Relaxed structures: ZrRuSi

A uniaxial stress strained ZrRuSi along [001]. Positive strain is tensile. The atoms and the rest of the lattice relaxed, so that the only stress is the imposed one.

ZrRuSi (Pnma), -2.4% uniaxial strain along [001], relaxed in r2SCAN:
{"group": "Pnma", "cell": {"a": 6.571, "b": 4.139, "c": 7.087}, "sites": [["Ru", "4c", 0.1553, 0.25, 0.4379], ["Si", "4c", 0.2105, 0.75, 0.6119], ["Zr", "4c", 0.0074, 0.75, 0.1913]]}

ZrRuSi (Pnma), -2.4% uniaxial strain along [001], relaxed in PBEsol:
{"group": "Pnma", "cell": {"a": 6.525, "b": 4.104, "c": 7.064}, "sites": [["Ru", "4c", 0.155, 0.25, 0.4367], ["Si", "4c", 0.2117, 0.75, 0.612], ["Zr", "4c", 0.0053, 0.75, 0.1892]]}

ZrRuSi (Pnma), -1.2% uniaxial strain along [001], relaxed in r2SCAN:
{"group": "Pnma", "cell": {"a": 6.538, "b": 4.117, "c": 7.174}, "sites": [["Ru", "4c", 0.1565, 0.25, 0.4378], ["Si", "4c", 0.2114, 0.75, 0.6122], ["Zr", "4c", 0.0039, 0.75, 0.1925]]}

ZrRuSi (Pnma), -1.2% uniaxial strain along [001], relaxed in PBEsol:
{"group": "Pnma", "cell": {"a": 6.492, "b": 4.08, "c": 7.15}, "sites": [["Ru", "4c", 0.1561, 0.25, 0.4366], ["Si", "4c", 0.2127, 0.75, 0.6127], ["Zr", "4c", 0.0018, 0.75, 0.1903]]}

ZrRuSi (Pnma), +1.2% uniaxial strain along [001], relaxed in r2SCAN:
{"group": "Pnma", "cell": {"a": 6.483, "b": 4.07, "c": 7.348}, "sites": [["Ru", "4c", 0.1583, 0.25, 0.437], ["Si", "4c", 0.213, 0.75, 0.6126], ["Zr", "4c", 0.0034, 0.25, 0.8065]]}

ZrRuSi (Pnma), +1.2% uniaxial strain along [001], relaxed in PBEsol:
{"group": "Pnma", "cell": {"a": 6.437, "b": 4.03, "c": 7.324}, "sites": [["Ru", "4c", 0.1579, 0.25, 0.4361], ["Si", "4c", 0.2148, 0.75, 0.6138], ["Zr", "4c", 0.0059, 0.25, 0.8088]]}

ZrRuSi (Pnma), +2.4% uniaxial strain along [001], relaxed in r2SCAN:
{"group": "Pnma", "cell": {"a": 6.462, "b": 4.044, "c": 7.435}, "sites": [["Ru", "4c", 0.1589, 0.25, 0.4366], ["Si", "4c", 0.2134, 0.75, 0.613], ["Zr", "4c", 0.0069, 0.25, 0.807]]}

ZrRuSi (Pnma), +2.4% uniaxial strain along [001], relaxed in PBEsol:
{"group": "Pnma", "cell": {"a": 6.419, "b": 3.999, "c": 7.411}, "sites": [["Ru", "4c", 0.1584, 0.25, 0.436], ["Si", "4c", 0.2154, 0.75, 0.6149], ["Zr", "4c", 0.01, 0.25, 0.8099]]}

ZrRuSi (Pnma), +2.4% uniaxial strain along [001], other dimensions held, relaxed in r2SCAN:
{"group": "Pnma", "cell": {"a": 6.509, "b": 4.094, "c": 7.435}, "sites": [["Ru", "4c", 0.1583, 0.25, 0.4374], ["Si", "4c", 0.2127, 0.75, 0.6122], ["Zr", "4c", 0.0042, 0.25, 0.8055]]}

ZrRuSi (Pnma), +2.4% uniaxial strain along [001], other dimensions held, relaxed in PBEsol:
{"group": "Pnma", "cell": {"a": 6.461, "b": 4.057, "c": 7.411}, "sites": [["Ru", "4c", 0.1581, 0.25, 0.4366], ["Si", "4c", 0.2145, 0.75, 0.6137], ["Zr", "4c", 0.0067, 0.25, 0.8079]]}
